Relaxed structures: LaIrAs2

The outermost plane of La on both faces of a (11-20) film of LaIrAs2 was replaced by Y, Ce or Pr. The film has 20 atoms in its cell. They relaxed, at the in-plane lattice that an earlier step gave it.

A (11-20) film of LaIrAs2, about 10 Å thick (on the ordered crystal's own axes), relaxed in PBEsol (our DFT code):
20
Lattice="6.0558 0.0001 0 -2.7277 6.4894 0 0 0 21.1284" pbc="T T F"
As 1.428 1.829 6.36
As 1.9 4.661 6.36
La -1.364 3.245 6.522
Ir 3.028 0 6.785
La 0 0 8.41
Ir 1.664 3.245 8.547
As 3.463 1.519 8.579
As -0.135 4.97 8.579
Ir 3.028 0 10.564
As 1.148 1.728 10.564
La -1.364 3.245 10.564
As 2.18 4.762 10.564
As 3.463 1.519 12.549
As -0.135 4.97 12.549
Ir 1.664 3.245 12.581
La 0 0 12.718
Ir 3.028 0 14.344
La -1.364 3.245 14.606
As 1.428 1.829 14.768
As 1.9 4.661 14.768

A (11-20) film of LaIrAs2, about 10 Å thick (on the ordered crystal's own axes), relaxed in BLYP (SIESTA):
20
Lattice="6.0558 0.0001 0 -2.7277 6.4894 0 0 0 21.1284" pbc="T T F"
As 1.364 1.793 6.033
As 1.964 4.697 6.033
La -1.364 3.245 6.237
Ir 3.028 0 6.556
La 0 0 8.27
As 3.507 1.541 8.441
Ir 1.664 3.245 8.4
As -0.179 4.949 8.441
Ir 3.028 0 10.564
As 1.119 1.706 10.564
La -1.364 3.245 10.564
As 2.209 4.784 10.564
As 3.507 1.541 12.687
Ir 1.664 3.245 12.728
As -0.179 4.949 12.687
La 0 0 12.858
Ir 3.028 0 14.572
La -1.364 3.245 14.891
As 1.364 1.793 15.095
As 1.964 4.697 15.095

A (11-20) film of LaIrAs2, about 10 Å thick (on the ordered crystal's own axes), with Y for the outermost La, relaxed in PBEsol (our DFT code):
20
Lattice="6.0558 0.0001 0 -2.7277 6.4894 0 0 0 21.408" pbc="T T F"
As 1.419 1.886 6.5
As 1.909 4.604 6.5
Ir 3.028 0 6.92
Y -1.364 3.245 6.861
La 0 0 8.527
As 3.46 1.516 8.714
Ir 1.664 3.245 8.702
As -0.132 4.974 8.714
Ir 3.028 0 10.704
As 1.139 1.717 10.704
La -1.364 3.245 10.704
As 2.189 4.773 10.704
As 3.46 1.516 12.694
Ir 1.664 3.245 12.706
As -0.132 4.974 12.694
La 0 0 12.881
Ir 3.028 0 14.488
Y -1.364 3.245 14.547
As 1.419 1.886 14.908
As 1.909 4.604 14.908

A (11-20) film of LaIrAs2, about 10 Å thick (on the ordered crystal's own axes), with Y for the outermost La, relaxed in BLYP (SIESTA):
20
Lattice="6.0558 0.0001 0 -2.7277 6.4894 0 0 0 21.408" pbc="T T F"
As 1.334 1.866 6.185
As 1.994 4.624 6.185
Y -1.364 3.245 6.596
Ir 3.028 0 6.69
La 0 0 8.393
As 3.511 1.542 8.569
Ir 1.664 3.245 8.554
As -0.183 4.948 8.569
Ir 3.028 0 10.704
As 1.115 1.7 10.704
La -1.364 3.245 10.704
As 2.213 4.79 10.704
As 3.511 1.542 12.839
As -0.183 4.948 12.839
Ir 1.664 3.245 12.854
La 0 0 13.015
Ir 3.028 0 14.718
Y -1.364 3.245 14.812
As 1.334 1.866 15.223
As 1.994 4.624 15.223

A (11-20) film of LaIrAs2, about 10 Å thick (on the ordered crystal's own axes), with Ce for the outermost La, spin-polarized, relaxed in PBEsol (our DFT code):
20
Lattice="6.0558 0.0001 0 -2.7277 6.4894 0 0 0 21.408" pbc="T T F"
As 1.41 1.841 6.505
As 1.918 4.648 6.505
Ce -1.364 3.245 6.733
Ir 3.028 0 6.925
La 0 0 8.55
As 3.471 1.521 8.713
Ir 1.664 3.245 8.684
As -0.143 4.969 8.713
Ir 3.028 0 10.704
As 1.15 1.728 10.704
La -1.364 3.245 10.704
As 2.178 4.761 10.704
As 3.471 1.521 12.694
Ir 1.664 3.245 12.724
As -0.143 4.969 12.694
La 0 0 12.858
Ir 3.028 0 14.483
Ce -1.364 3.245 14.674
As 1.41 1.841 14.903
As 1.918 4.648 14.903

A (11-20) film of LaIrAs2, about 10 Å thick (on the ordered crystal's own axes), with Pr for the outermost La, spin-polarized, relaxed in PBEsol (our DFT code):
20
Lattice="6.0558 0.0001 0 -2.7277 6.4894 0 0 0 21.408" pbc="T T F"
As 1.424 1.844 6.513
As 1.904 4.646 6.513
Pr -1.364 3.245 6.709
Ir 3.028 0 6.924
La 0 0 8.551
As 3.466 1.52 8.714
Ir 1.664 3.245 8.705
As -0.138 4.969 8.714
Ir 3.028 0 10.704
As 1.149 1.724 10.704
La -1.364 3.245 10.704
As 2.179 4.765 10.704
As 3.466 1.52 12.694
Ir 1.664 3.245 12.703
As -0.138 4.969 12.694
La 0 0 12.856
Ir 3.028 0 14.484
Pr -1.364 3.245 14.699
As 1.424 1.844 14.895
As 1.904 4.646 14.895
